K2Ga2S3Se (P3m1)

This crystal was derived from In2Ga2S3Se (P3m1; itself made from GaS by substitution) by replacing In by K.

How was it computed?
The geometry is from PBE+D3(BJ) (VASP, 450 eV cutoff) under symmetry constraints.

Computing times, on virtual CPUs of a shared server
Method | k-points | One run
PBE+D3(BJ) (VASP) | 7×7×2 | 94 s on 1 CPU
One run is the wall time to compute the 8-atom cell from scratch, at fixed geometry with those k-points, plus any analysis of its bands, orbitals and charges, which differs between methods.

An atom moved by 1.2 Å as the cell relaxed, so its bonds may not be those that it was built with. A machine-learned potential finds that this structure, once disturbed, distorts and gains at least 284 meV per atom. The formation energy's elemental references include the S8 molecule.

Where are the atoms?
The crystal is trigonal (P3m1). Its primitive cell in extended XYZ format, in Å:
8
Lattice="1.9484 -3.3748 0 -3.8969 0 0 0 0 -15.393" pbc="T T T"
S 0 -2.25 -2.432
S 0 0 -10.008
S 0 -2.25 -6.83
Ga 0 -2.25 -8.929
Ga 0 0 -1.368
Se 0 0 -14.529
K 0 0 -4.985
K 0 -2.25 -12.492

What does the calculation predict?
Method | Formation energy (eV/atom) | Volume per atom (Å³)
PBE+D3(BJ) | −0.764 | 25.30

It has no band gap in PBE+D3(BJ).